Relaxed structures: LaYAgAl

Films of LaYAgAl with (110) faces were cut to different thicknesses. Each has the bulk's composition, and bare surfaces. The in-plane lattice was held at the bulk's, and all atoms relaxed.

The (110) surface of LaYAgAl (P4mm), 5.0 Å film, relaxed in r2SCAN:
8
Lattice="7.7973 0 0 0 5.127 0 0 0 15.5239" pbc="T T F"
La 7.708 2.564 6.338
Y 3.89 2.564 6.397
Al 1.995 0 6.802
Ag 5.619 0 6.82
Al 1.995 2.564 8.721
Ag 5.619 2.564 8.704
Y 3.89 0 9.127
La 7.708 0 9.186

The (110) surface of LaYAgAl (P4mm), 5.0 Å film, relaxed in PBEsol:
8
Lattice="7.7081 0 0 0 5.0496 0 0 0 15.5239" pbc="T T F"
La 7.614 2.525 6.335
Y 3.842 2.525 6.415
Al 1.951 0 6.812
Ag 5.585 0 6.852
Al 1.951 2.525 8.712
Ag 5.585 2.525 8.672
Y 3.842 0 9.109
La 7.614 0 9.189

The (110) surface of LaYAgAl (P4mm), 5.0 Å film, relaxed in r2SCAN+SOC:
8
Lattice="7.7888 0 0 0 5.1279 0 0 0 15.5239" pbc="T T F"
La 7.699 2.564 6.334
Y 3.887 2.564 6.395
Al 1.993 0 6.804
Ag 5.613 0 6.823
Al 1.993 2.564 8.72
Ag 5.613 2.564 8.701
Y 3.887 0 9.129
La 7.699 0 9.19

The (110) surface of LaYAgAl (P4mm), 7.6 Å film, relaxed in r2SCAN:
12
Lattice="7.7973 0 0 0 5.127 0 0 0 18.0479" pbc="T T F"
La 7.783 2.564 6.411
Y 3.855 2.564 6.481
Al 2.03 0 6.596
Ag 5.576 0 6.616
Y 3.917 0 9.024
La 7.684 0 9.024
Al 2.004 2.564 9.024
Ag 5.544 2.564 9.024
Ag 5.576 0 11.432
Al 2.03 0 11.452
Y 3.855 2.564 11.567
La 7.783 2.564 11.637

The (110) surface of LaYAgAl (P4mm), 7.6 Å film, relaxed in PBEsol:
12
Lattice="7.7081 0 0 0 5.0496 0 0 0 18.0479" pbc="T T F"
Y 3.817 2.525 6.488
La 7.681 2.525 6.503
Al 2.007 0 6.625
Ag 5.52 0 6.657
Y 3.87 0 9.024
La 7.609 0 9.024
Al 1.994 2.525 9.024
Ag 5.453 2.525 9.024
Al 2.007 0 11.423
Ag 5.52 0 11.391
La 7.681 2.525 11.545
Y 3.817 2.525 11.56

The (110) surface of LaYAgAl (P4mm), 7.6 Å film, relaxed in r2SCAN+SOC:
12
Lattice="7.7888 0 0 0 5.1279 0 0 0 18.0479" pbc="T T F"
La 7.774 2.564 6.409
Y 3.851 2.564 6.48
Al 2.029 0 6.589
Ag 5.571 0 6.619
Y 3.911 0 9.024
La 7.677 0 9.024
Al 2.001 2.564 9.024
Ag 5.537 2.564 9.024
Ag 5.571 0 11.429
Al 2.029 0 11.459
Y 3.851 2.564 11.568
La 7.774 2.564 11.639

The (110) surface of LaYAgAl (P4mm), 10.1 Å film, relaxed in r2SCAN:
16
Lattice="7.7973 0 0 0 5.127 0 0 0 20.5718" pbc="T T F"
Y 3.842 2.564 6.427
La 7.772 2.564 6.411
Al 2.039 0 6.59
Ag 5.581 0 6.725
Ag 5.534 2.564 8.835
Al 2.023 2.564 8.908
Y 3.864 0 9.093
La 7.772 0 9.107
Y 3.864 2.564 11.479
La 7.772 2.564 11.465
Al 2.023 0 11.663
Ag 5.534 0 11.736
Ag 5.581 2.564 13.847
Al 2.039 2.564 13.982
Y 3.842 0 14.145
La 7.772 0 14.161

The (110) surface of LaYAgAl (P4mm), 10.1 Å film, relaxed in PBEsol:
16
Lattice="7.7081 0 0 0 5.0496 0 0 0 20.5718" pbc="T T F"
Y 3.808 2.525 6.44
La 7.667 2.525 6.47
Al 1.996 0 6.68
Ag 5.54 0 6.787
Ag 5.464 2.525 8.821
Al 2.005 2.525 8.9
Y 3.827 0 9.118
La 7.678 0 9.167
La 7.678 2.525 11.405
Y 3.827 2.525 11.454
Al 2.005 0 11.671
Ag 5.464 0 11.751
Ag 5.54 2.525 13.784
Al 1.996 2.525 13.892
Y 3.808 0 14.132
La 7.667 0 14.102

The (110) surface of LaYAgAl (P4mm), 10.1 Å film, relaxed in r2SCAN+SOC:
16
Lattice="7.7888 0 0 0 5.1279 0 0 0 20.5718" pbc="T T F"
Y 3.84 2.564 6.422
La 7.76 2.564 6.406
Al 2.037 0 6.591
Ag 5.574 0 6.724
Ag 5.527 2.564 8.83
Al 2.022 2.564 8.905
Y 3.862 0 9.094
La 7.762 0 9.109
Y 3.862 2.564 11.478
La 7.762 2.564 11.463
Al 2.022 0 11.667
Ag 5.527 0 11.742
Ag 5.574 2.564 13.848
Al 2.037 2.564 13.981
Y 3.84 0 14.15
La 7.76 0 14.165
